Relaxed structures: Cu2RhSe4

In Cu2RhSe4, one Se atom in 16 (next to 2 Cu and 2 Rh) was replaced by P, Cl or Br. All runs used one cell of 28 atoms, in which the atoms and the lattice relaxed.

Cu2RhSe4 (P2/m), relaxed in r2SCAN (our DFT code):
{"group": "P2/m", "cell": {"a": 5.985, "b": 3.839, "c": 6.359, "beta": 113.56}, "sites": [["Cu", "2m", 0.3399, 0, 0.6235], ["Rh", "1b", 0, 0.5, 0], ["Se", "2m", 0.0117, 0, 0.2575], ["Se", "2n", 0.4457, 0.5, 0.1673]]}

Cu2RhSe4 (P2/m), relaxed in PBEsol (our DFT code):
{"group": "P2/m", "cell": {"a": 5.889, "b": 3.835, "c": 6.176, "beta": 112.26}, "sites": [["Cu", "2m", 0.3482, 0, 0.6165], ["Rh", "1b", 0, 0.5, 0], ["Se", "2m", 0.0034, 0, 0.2562], ["Se", "2n", 0.4438, 0.5, 0.1741]]}

Cu2RhSe4 (P2/m), relaxed in GAM (VASP):
{"group": "P2/m", "cell": {"a": 6.208, "b": 3.967, "c": 6.625, "beta": 114.9}, "sites": [["Cu", "2m", 0.3264, 0, 0.6366], ["Rh", "1b", 0, 0.5, 0], ["Se", "2m", 0.0277, 0, 0.2566], ["Se", "2n", 0.4464, 0.5, 0.155]]}

Cu2RhSe4 (P2/m), relaxed in HSE06 (our DFT code):
{"group": "P2/m", "cell": {"a": 5.975, "b": 3.901, "c": 6.231, "beta": 112.75}, "sites": [["Cu", "2m", 0.3419, 0, 0.626], ["Rh", "1b", 0, 0.5, 0], ["Se", "2m", 0.012, 0, 0.2534], ["Se", "2n", 0.4432, 0.5, 0.1644]]}

P substituting for Se (next to 2 Cu and 2 Rh) in Cu2RhSe4 (P2/m), 1 in 16, relaxed in r2SCAN (our DFT code):
28
Lattice="0 -7.7317 0 3.5516 -3.8658 5.7356 -8.3689 0 5.6984" pbc="T T T"
Rh -0.042 -5.844 0.099
Rh -0.042 -1.888 0.099
P -0.499 -7.732 1.424
Se -0.601 -3.866 1.515
Cu -2.841 -7.732 2.065
Cu -3.007 -3.866 2.162
Cu 0.601 -7.732 3.418
Cu 0.561 -3.866 3.588
Se -1.768 -7.732 4.151
Se -1.845 -3.866 4.228
Se -4.667 -5.8 4.723
Se -4.667 -1.931 4.723
Se 1.312 -9.655 4.76
Se 1.312 -5.808 4.76
Rh -2.413 -5.8 5.679
Rh -2.413 -1.931 5.679
Se -0.182 -9.665 6.685
Se -6.133 -5.808 6.726
Se -0.182 -5.799 6.685
Se -6.133 -1.923 6.726
Se -2.984 -7.732 7.163
Se -2.978 -3.866 7.172
Cu -5.362 -7.732 7.917
Cu -5.373 -3.866 7.905
Cu -1.877 -7.732 9.272
Cu -1.893 -3.866 9.292
Se -4.242 -7.732 10.007
Se -4.267 -3.866 10.02

P substituting for Se (next to 2 Cu and 2 Rh) in Cu2RhSe4 (P2/m), 1 in 16, relaxed in PBEsol (our DFT code):
28
Lattice="0 -7.7069 0 3.5589 -3.8535 5.6721 -8.2027 0 5.5218" pbc="T T T"
Rh -0.038 -5.82 0.094
Rh -0.038 -1.887 0.094
P -0.545 -7.707 1.395
Se -0.605 -3.853 1.477
Cu -2.857 -7.707 2.031
Cu -2.984 -3.853 2.119
Cu 0.645 -7.707 3.353
Cu 0.636 -3.853 3.513
Se -1.689 -7.707 4.066
Se -1.743 -3.853 4.145
Se -4.536 -5.782 4.568
Se -4.536 -1.925 4.568
Se 1.364 -9.619 4.66
Se 1.364 -5.795 4.66
Rh -2.324 -5.784 5.558
Rh -2.324 -1.923 5.558
Se -0.137 -9.635 6.604
Se -6.009 -5.794 6.586
Se -0.137 -5.779 6.604
Se -6.009 -1.912 6.586
Se -2.895 -7.707 7.008
Se -2.902 -3.853 7.013
Cu -5.233 -7.707 7.742
Cu -5.264 -3.853 7.742
Cu -1.725 -7.707 9.082
Cu -1.709 -3.853 9.072
Se -4.061 -7.707 9.805
Se -4.075 -3.853 9.816

P substituting for Se (next to 2 Cu and 2 Rh) in Cu2RhSe4 (P2/m), 1 in 16, relaxed in GAM (VASP):
28
Lattice="0 -8.0078 0 3.6378 -4.0039 5.8486 -8.7367 0 5.9127" pbc="T T T"
Rh -0.064 -6.095 0.103
Rh -0.064 -1.913 0.103
P -0.408 -8.008 1.354
Se -0.58 -4.004 1.544
Cu -2.809 -8.008 2.068
Cu -3.056 -4.004 2.149
Cu 0.459 -8.008 3.464
Cu 0.43 -4.004 3.735
Se -1.958 -8.008 4.303
Se -2.059 -4.004 4.35
Se 1.286 -10.007 4.896
Se 1.286 -6.008 4.896
Se -4.913 -6.01 4.983
Se -4.913 -1.998 4.983
Rh -2.557 -6.006 5.863
Rh -2.557 -2.002 5.863
Se -0.212 -10.013 6.767
Se -0.212 -6.003 6.767
Se -6.392 -6.022 6.905
Se -6.392 -1.986 6.905
Se -3.059 -8.008 7.388
Se -3.059 -4.004 7.394
Cu -5.543 -8.008 8.123
Cu -5.553 -4.004 8.085
Cu -2.119 -8.008 9.625
Cu -2.109 -4.004 9.63
Se -4.566 -8.008 10.318
Se -4.593 -4.004 10.334

P substituting for Se (next to 2 Cu and 2 Rh) in Cu2RhSe4 (P2/m), 1 in 16, relaxed in HSE06 (our DFT code):
28
Lattice="0 -7.8517 0 3.6033 -3.9259 5.6942 -8.3007 0 5.5397" pbc="T T T"
Rh -0.044 -5.941 0.101
Rh -0.044 -1.911 0.101
P -0.43 -7.852 1.377
Se -0.581 -3.926 1.466
Cu -2.888 -7.852 2.025
Cu -2.991 -3.926 2.074
Cu 0.673 -7.852 3.414
Cu 0.589 -3.926 3.561
Se -1.713 -7.852 4.071
Se -1.819 -3.926 4.157
Se -4.612 -5.893 4.63
Se -4.612 -1.958 4.63
Se 1.37 -9.82 4.718
Se 1.37 -5.884 4.718
Rh -2.353 -5.894 5.569
Rh -2.353 -1.958 5.569
Se -0.13 -9.812 6.574
Se -6.062 -5.903 6.568
Se -0.13 -5.891 6.574
Se -6.062 -1.949 6.568
Se -2.895 -7.852 7.018
Se -2.881 -3.926 7.012
Cu -5.259 -7.852 7.744
Cu -5.278 -3.926 7.723
Cu -1.795 -7.852 9.159
Cu -1.796 -3.926 9.162
Se -4.168 -7.852 9.884
Se -4.172 -3.926 9.874

Cl substituting for Se (next to 2 Cu and 2 Rh) in Cu2RhSe4 (P2/m), 1 in 16, relaxed in r2SCAN (our DFT code):
28
Lattice="0 -7.5989 0 3.2192 -3.7995 5.7581 -8.872 0 6.5103" pbc="T T T"
Cl -0.427 -7.599 1.568
Se -0.48 -3.799 1.557
Cu -2.822 -3.799 2.262
Cu 0.077 -3.799 3.836
Cu -0.03 -7.599 3.86
Se -2.384 -7.599 4.454
Se -2.27 -3.799 4.534
Se 0.951 -9.495 4.914
Se 0.951 -5.703 4.914
Se -5.109 -5.686 5.323
Se -5.109 -1.913 5.323
Rh -2.792 -9.469 6.088
Rh -2.792 -5.729 6.088
Rh -8.813 -5.673 6.494
Rh -8.813 -1.925 6.494
Se -0.487 -9.472 6.913
Se -0.487 -5.726 6.913
Se -6.501 -5.676 7.342
Se -6.501 -1.923 7.342
Se -3.312 -7.599 7.695
Se -3.188 -3.799 7.662
Cu -5.647 -7.599 8.425
Cu -5.598 -3.799 8.436
Cu -0.755 -3.799 8.42
Cu -2.749 -7.599 9.974
Cu -2.755 -3.799 9.994
Se -5.098 -7.599 10.738
Se -5.072 -3.799 10.704

Cl substituting for Se (next to 2 Cu and 2 Rh) in Cu2RhSe4 (P2/m), 1 in 16, relaxed in PBEsol (our DFT code):
28
Lattice="0 -7.5632 0 3.4734 -3.7816 5.7568 -8.383 0 5.8437" pbc="T T T"
Cl -0.526 -7.563 1.466
Se -0.603 -3.782 1.487
Cu -2.988 -3.782 2.228
Cu -3.189 -7.563 2.315
Cu 0.533 -3.782 3.549
Cu 0.468 -7.563 3.592
Se -1.89 -7.563 4.278
Se -1.856 -3.782 4.304
Se 1.269 -9.456 4.756
Se -4.658 -5.684 4.841
Se 1.269 -5.67 4.756
Se -4.658 -1.879 4.841
Rh -2.444 -9.447 5.799
Rh -2.444 -5.68 5.799
Se -0.221 -9.453 6.741
Se -0.221 -5.674 6.741
Se -6.159 -5.667 6.827
Se -6.159 -1.896 6.827
Se -3.031 -7.563 7.316
Se -3.024 -3.782 7.285
Cu -5.408 -7.563 8.034
Cu -5.402 -3.782 8.01
Cu -1.915 -7.563 9.398
Cu -1.976 -3.782 9.407
Se -4.305 -3.782 10.092
Se -4.319 -7.563 10.151
Rh -4.894 -9.44 11.585
Rh -4.894 -5.686 11.585

Cl substituting for Se (next to 2 Cu and 2 Rh) in Cu2RhSe4 (P2/m), 1 in 16, relaxed in GAM (VASP):
28
Lattice="0 -7.8634 0 3.3381 -3.9317 5.9449 -9.0737 0 6.6511" pbc="T T T"
Cl -0.39 -7.863 1.629
Se -0.454 -3.932 1.573
Cu -2.895 -3.932 2.312
Cu 0.098 -3.932 3.932
Cu -0.02 -7.863 3.972
Se -2.458 -7.863 4.613
Se -2.34 -3.932 4.656
Se 0.986 -9.821 5.117
Se 0.986 -5.906 5.117
Se -5.216 -5.881 5.515
Se -5.216 -1.982 5.515
Rh -2.827 -9.803 6.258
Rh -2.827 -5.924 6.258
Rh -9.017 -5.843 6.613
Rh -9.017 -2.02 6.613
Se -0.455 -9.794 7.047
Se -0.455 -5.933 7.047
Se -6.637 -5.864 7.455
Se -6.637 -2 7.455
Se -3.322 -7.863 7.901
Se -3.143 -3.932 7.862
Cu -5.744 -7.863 8.622
Cu -5.799 -3.932 8.691
Cu -0.671 -3.932 8.687
Cu -2.713 -7.863 10.23
Cu -2.794 -3.932 10.291
Se -5.206 -7.863 11.038
Se -5.188 -3.932 10.98

Cl substituting for Se (next to 2 Cu and 2 Rh) in Cu2RhSe4 (P2/m), 1 in 16, relaxed in HSE06 (our DFT code):
28
Lattice="0 -7.5242 0 3.2734 -3.7621 5.8618 -8.8065 0 6.5074" pbc="T T T"
Cl -0.394 -7.524 1.557
Se -0.449 -3.762 1.567
Cu -2.824 -3.762 2.285
Cu 0.006 -7.524 3.899
Cu 0.14 -3.762 3.864
Se -2.365 -7.524 4.508
Se -2.24 -3.762 4.579
Se 1.008 -9.397 5.042
Se 1.008 -5.651 5.042
Se -5.047 -5.629 5.394
Se -5.047 -1.895 5.394
Rh -2.734 -9.382 6.138
Rh -2.734 -5.666 6.138
Rh -8.753 -5.623 6.501
Rh -8.753 -1.901 6.501
Se -0.434 -9.366 6.931
Se -0.434 -5.682 6.931
Se -6.44 -5.617 7.315
Se -6.44 -1.907 7.315
Se -3.22 -7.524 7.745
Se -3.077 -3.762 7.725
Cu -5.573 -7.524 8.497
Cu -5.533 -3.762 8.511
Cu -0.623 -3.762 8.512
Cu -2.626 -7.524 10.047
Cu -2.68 -3.762 10.09
Se -5.006 -3.762 10.799
Se -5.008 -7.524 10.852

Br substituting for Se (next to 2 Cu and 2 Rh) in Cu2RhSe4 (P2/m), 1 in 16, relaxed in r2SCAN (our DFT code):
28
Lattice="0 -7.5896 0 3.2907 -3.7948 5.8043 -8.8559 0 6.443" pbc="T T T"
Se -0.506 -3.795 1.548
Br -0.498 -7.59 1.615
Cu -2.861 -3.795 2.268
Cu -3.423 0 2.49
Cu 0.107 -3.795 3.823
Cu 0.063 -7.59 4.001
Se -2.29 -7.59 4.533
Se -2.242 -3.795 4.538
Se 1.001 -9.513 4.957
Se 1.001 -5.666 4.957
Se -5.069 -5.692 5.272
Se -5.069 -1.898 5.272
Rh -2.774 -9.477 6.114
Rh -2.774 -5.703 6.114
Se -0.474 -9.468 6.955
Se -0.474 -5.711 6.955
Se -6.511 -5.677 7.262
Se -6.511 -1.912 7.262
Se -3.3 -7.59 7.707
Se -3.269 -3.795 7.675
Cu -5.652 -7.59 8.379
Cu -5.632 -3.795 8.384
Cu -2.615 -3.795 9.929
Cu -2.645 -7.59 9.969
Se -4.99 -3.795 10.644
Se -5.023 -7.59 10.677
Rh -5.525 -9.457 12.205
Rh -5.525 -5.722 12.205

Br substituting for Se (next to 2 Cu and 2 Rh) in Cu2RhSe4 (P2/m), 1 in 16, relaxed in PBEsol (our DFT code):
28
Lattice="0 -7.6072 0 3.4698 -3.8036 5.7655 -8.3988 0 5.8675" pbc="T T T"
Br -0.577 -7.607 1.504
Se -0.589 -3.804 1.473
Cu -2.975 -3.804 2.228
Cu -3.187 -7.607 2.332
Cu 0.519 -3.804 3.555
Cu 0.464 -7.607 3.709
Se -1.91 -7.607 4.331
Se -1.863 -3.804 4.32
Se 1.259 -9.526 4.778
Se -4.666 -5.711 4.847
Se 1.259 -5.688 4.778
Se -4.666 -1.897 4.847
Rh -2.455 -9.507 5.822
Rh -2.455 -5.708 5.822
Se -0.235 -9.507 6.775
Se -6.163 -5.694 6.825
Se -0.235 -5.707 6.775
Se -6.163 -1.913 6.825
Se -3.041 -7.607 7.323
Se -3.037 -3.804 7.306
Cu -5.418 -7.607 8.021
Cu -5.417 -3.804 8.023
Cu -1.931 -7.607 9.412
Cu -1.981 -3.804 9.428
Se -4.336 -7.607 10.14
Se -4.323 -3.804 10.109
Rh -4.905 -9.481 11.594
Rh -4.905 -5.733 11.594

Br substituting for Se (next to 2 Cu and 2 Rh) in Cu2RhSe4 (P2/m), 1 in 16, relaxed in GAM (VASP):
28
Lattice="0 -7.8713 0 3.3981 -3.9357 5.9842 -9.0671 0 6.5986" pbc="T T T"
Se -0.467 -3.936 1.567
Br -0.435 -7.871 1.679
Cu -2.932 -3.936 2.333
Cu -3.392 -7.871 2.517
Cu 0.105 -3.936 3.933
Cu 0.057 -7.871 4.18
Se -2.376 -7.871 4.688
Se -2.333 -3.936 4.675
Se 1.018 -9.864 5.174
Se 1.018 -5.878 5.174
Se -5.197 -5.905 5.457
Se -5.197 -1.966 5.457
Rh -2.833 -9.834 6.286
Rh -2.833 -5.908 6.286
Se -0.446 -9.832 7.112
Se -0.446 -5.91 7.112
Se -6.65 -5.88 7.373
Se -6.65 -1.992 7.373
Se -3.323 -7.871 7.908
Se -3.291 -3.936 7.869
Cu -5.757 -7.871 8.585
Cu -5.758 -3.936 8.607
Cu -2.654 -7.871 10.227
Cu -2.683 -3.936 10.207
Se -5.15 -3.936 10.93
Se -5.166 -7.871 10.985
Rh -5.63 -9.784 12.524
Rh -5.63 -5.958 12.524

Br substituting for Se (next to 2 Cu and 2 Rh) in Cu2RhSe4 (P2/m), 1 in 16, relaxed in HSE06 (our DFT code):
28
Lattice="0 -7.5369 0 3.3376 -3.7684 5.9012 -8.7708 0 6.4308" pbc="T T T"
Se -0.468 -3.768 1.548
Br -0.464 -7.537 1.608
Cu -2.856 -3.768 2.282
Cu 0.161 -3.768 3.846
Cu 0.104 -7.537 4.027
Se -2.272 -7.537 4.565
Se -2.217 -3.768 4.575
Se 1.055 -9.447 5.073
Se 1.055 -5.627 5.073
Se -4.997 -5.652 5.342
Se -4.997 -1.885 5.342
Rh -2.705 -9.412 6.15
Rh -2.705 -5.662 6.15
Se -0.408 -9.401 6.962
Se -0.408 -5.673 6.962
Se -6.43 -5.634 7.233
Se -6.43 -1.903 7.233
Se -3.186 -7.537 7.742
Se -3.144 -3.768 7.721
Cu -5.56 -7.537 8.441
Cu -0.103 -3.768 8.404
Cu -5.546 -3.768 8.45
Cu -2.514 -7.537 10.032
Cu -2.516 -3.768 10.015
Se -4.899 -3.768 10.732
Se -4.92 -7.537 10.776
Rh -5.395 -9.397 12.299
Rh -5.395 -5.676 12.299
